Relaxed structures: Ag4SnSb

Films of Ag4SnSb were cut with (110) or (101) faces. Each has the bulk's composition, and bare surfaces. Indices refer to the conventional cell of the ordered crystal (P4/mmm). The in-plane lattice was held at the bulk's, and all atoms relaxed.

Ag4SnSb (P4/mmm), relaxed in PBEsol:
{"group": "P4/mmm", "cell": {"a": 3.7, "c": 8.557}, "sites": [["Ag", "2g", 0, 0, 0.3305], ["Ag", "2h", 0.5, 0.5, 0.1675], ["Sb", "1d", 0.5, 0.5, 0.5], ["Sn", "1a", 0, 0, 0]]}

The (110) surface of Ag4SnSb (P4/mmm), 10.5 Å film, relaxed in PBEsol:
24
Lattice="8.5566 0 0 0 5.2323 0 0 0 20.8486" pbc="T T F"
Sb 4.278 0 6.372
Ag 1.434 0 6.491
Ag 7.123 0 6.491
Sn 0 2.616 6.581
Ag 2.825 2.616 6.631
Ag 5.732 2.616 6.631
Sn 0 0 9.033
Ag 2.854 0 8.998
Ag 5.703 0 8.998
Ag 1.422 2.616 9.244
Sb 4.278 2.616 9.218
Ag 7.134 2.616 9.244
Ag 1.422 0 11.604
Sb 4.278 0 11.63
Ag 7.134 0 11.604
Sn 0 2.616 11.816
Ag 2.854 2.616 11.851
Ag 5.703 2.616 11.851
Ag 2.825 0 14.217
Ag 5.732 0 14.217
Sn 0 0 14.267
Ag 1.434 2.616 14.357
Ag 7.123 2.616 14.357
Sb 4.278 2.616 14.477

The (101) surface of Ag4SnSb (P4/mmm), 13.6 Å film, relaxed in PBEsol:
24
Lattice="9.3222 0 0 0 3.6998 0 0 0 25.446" pbc="T T F"
Ag 5.028 0 6.844
Ag 0.34 1.85 7.023
Sb 3.074 1.85 7.35
Sn 7.664 0 7.564
Ag 5.664 1.85 8.871
Ag 1.018 0 8.99
Ag 3.704 0 9.788
Ag 8.324 1.85 9.865
Sn 6.33 0 11.034
Sb 1.735 1.85 11.055
Ag 8.972 0 12.074
Ag 4.31 1.85 12.158
Ag 6.992 1.85 13.288
Ag 2.331 0 13.372
Sn 4.972 0 14.412
Sb 0.245 1.85 14.391
Ag 2.978 1.85 15.581
Ag 7.598 0 15.658
Ag 0.962 0 16.456
Ag 5.638 1.85 16.575
Sn 3.638 0 17.882
Sb 8.228 1.85 18.096
Ag 1.64 1.85 18.423
Ag 6.274 0 18.602
